Cubic Co4Ga13P4 from first principles

The starting structure is that of Cr4Al13Si4 (F-43m), with Cr replaced by Co, Si replaced by P, and Al replaced by Ga.

VASP relaxed the atoms and the lattice in PBE, with PBE PAW potentials (P, Co, Ga_d), a 520 eV cutoff, Gaussian smearing of 0.1 eV and 4×4×4 k-points along the computed cell's own vectors. The spins are collinear and spin–orbit coupling is left out, so no moment has an orbital part. An atom's moment is the part within a sphere round it, so the atoms' moments needn't add up to the cell's.

Computing times, on virtual CPUs of a shared Intel Xeon server
Method | k-points | Work | Runs | Total CPU time
PBE (VASP) | 4×4×4 | 1 cell of 21 atoms, relaxed | 4 | 1.9 h
A total includes any relaxation, mostly from another method's geometry, and further runs for band edges, spin states, other properties or references, whose cells and meshes can differ.

A machine-learned potential finds that the relaxed structure, once disturbed, distorts and gains about 54 meV per atom or more. The PBE formation energy is against the pure elements, each relaxed by the same method, and has no fitted corrections. In a test on known compounds, such values lay typically 0.05 eV per atom from measured enthalpies, and over 0.18 in one case of ten. It doesn't show whether the crystal is stable against other compounds.

The crystal is cubic, F-43m (No. 216), with a = 11.066 Å. These and the sites are of the conventional cell, and the computed one has 21 atoms.

Element | Site | Position | Spin moment in PBE (μB)
P | 16e | 0.1132, 0.1132, 0.1132 | 0.00
Co | 16e | 0.0924, 0.0924, 0.9076 | 0.00
Ga | 4c | 1/4, 1/4, 1/4 | 0.00
Ga | 24g | 0.0596, 1/4, 3/4 | 0.00
Ga | 24f | 0, 0, 0.3162 | 0.00

Net spin moment of the 21-atom cell: PBE gives 0.00 μB
Formation energy: PBE gives −0.060 eV/atom
Volume: PBE gives 16.13 Å³ per atom

In PBE the state given has no atom with a moment of 0.1 μB or more, and no gap or one of under 0.1 eV. Its spins started with sizes of 2.5 μB on Co. The crystal was first relaxed from a start with parallel spins, and two other patterns of signs were then tried at that geometry. Both ended with much the same moments as the first. An order that wasn't tried may lie lower. The relaxation kept the symmetry of the atoms and their starting spins. Any distortions of under 0.02 Å were then averaged out.